Relaxed structures: PdCu3

Shear strain was applied to PdCu3 between [001] and [100]. The strain is the decrease of the right angle between them, in hundredths of a radian. Only the atoms relaxed in the strained cells.

PdCu3 (P4/mmm), relaxed in PBEsol (VASP):
{"group": "P4/mmm", "cell": {"a": 3.669, "c": 25.439}, "sites": [["Cu", "1d", 0.5, 0.5, 0.5], ["Cu", "2f", 0, 0.5, 0], ["Cu", "2g", 0, 0, 0.0714], ["Cu", "2g", 0, 0, 0.2145], ["Cu", "2h", 0.5, 0.5, 0.357], ["Cu", "4i", 0, 0.5, 0.1431], ["Cu", "4i", 0, 0.5, 0.2858], ["Cu", "4i", 0, 0.5, 0.4285], ["Pd", "1b", 0, 0, 0.5], ["Pd", "2g", 0, 0, 0.357], ["Pd", "2h", 0.5, 0.5, 0.0717], ["Pd", "2h", 0.5, 0.5, 0.2147]]}

PdCu3 (P4/mmm), +1.8% shear strain between [001] and [100], relaxed in PBEsol (VASP):
{"group": "P2/m", "cell": {"a": 3.67, "b": 3.67, "c": 25.444, "beta": 91.03}, "sites": [["Cu", "1b", 0, 0.5, 0], ["Cu", "1d", 0.5, 0, 0], ["Cu", "1h", 0.5, 0.5, 0.5], ["Cu", "2m", 0, 0, 0.2145], ["Cu", "2m", 0.0001, 0, 0.0714], ["Cu", "2m", 0.498, 0, 0.2858], ["Cu", "2m", 0.4997, 0, 0.4285], ["Cu", "2m", 0.4999, 0, 0.8569], ["Cu", "2n", 0.0002, 0.5, 0.5715], ["Cu", "2n", 0.0004, 0.5, 0.1431], ["Cu", "2n", 0.0019, 0.5, 0.2858], ["Cu", "2n", 0.4999, 0.5, 0.3571], ["Pd", "1c", 0, 0, 0.5], ["Pd", "2m", 0.0008, 0, 0.643], ["Pd", "2n", 0.4993, 0.5, 0.7853], ["Pd", "2n", 0.4999, 0.5, 0.9283]]}

PdCu3 (P4/mmm), +3.6% shear strain between [001] and [100], relaxed in PBEsol (VASP):
{"group": "P2/m", "cell": {"a": 3.67, "b": 3.67, "c": 25.447, "beta": 92.06}, "sites": [["Cu", "1b", 0, 0.5, 0], ["Cu", "1d", 0.5, 0, 0], ["Cu", "1h", 0.5, 0.5, 0.5], ["Cu", "2m", 0.0001, 0, 0.0714], ["Cu", "2m", 0.0001, 0, 0.7855], ["Cu", "2m", 0.4959, 0, 0.2858], ["Cu", "2m", 0.4993, 0, 0.4285], ["Cu", "2m", 0.4999, 0, 0.8569], ["Cu", "2n", 0.0003, 0.5, 0.5715], ["Cu", "2n", 0.0005, 0.5, 0.1432], ["Cu", "2n", 0.0037, 0.5, 0.2859], ["Cu", "2n", 0.4999, 0.5, 0.3571], ["Pd", "1c", 0, 0, 0.5], ["Pd", "2m", 0.0016, 0, 0.643], ["Pd", "2n", 0.4987, 0.5, 0.7853], ["Pd", "2n", 0.4999, 0.5, 0.9283]]}

PdCu3 (P4/mmm), +5.4% shear strain between [001] and [100], relaxed in PBEsol (VASP):
{"group": "P2/m", "cell": {"a": 3.671, "b": 3.67, "c": 25.452, "beta": 93.09}, "sites": [["Cu", "1b", 0, 0.5, 0], ["Cu", "1d", 0.5, 0, 0], ["Cu", "1h", 0.5, 0.5, 0.5], ["Cu", "2m", 0.0001, 0, 0.0714], ["Cu", "2m", 0.0003, 0, 0.7855], ["Cu", "2m", 0.4937, 0, 0.2858], ["Cu", "2m", 0.4991, 0, 0.4285], ["Cu", "2m", 0.4999, 0, 0.1432], ["Cu", "2n", 0.0004, 0.5, 0.5715], ["Cu", "2n", 0.0007, 0.5, 0.1432], ["Cu", "2n", 0.0055, 0.5, 0.2859], ["Cu", "2n", 0.4998, 0.5, 0.3572], ["Pd", "1c", 0, 0, 0.5], ["Pd", "2m", 0.0023, 0, 0.643], ["Pd", "2n", 0.4983, 0.5, 0.7852], ["Pd", "2n", 0.4999, 0.5, 0.9282]]}
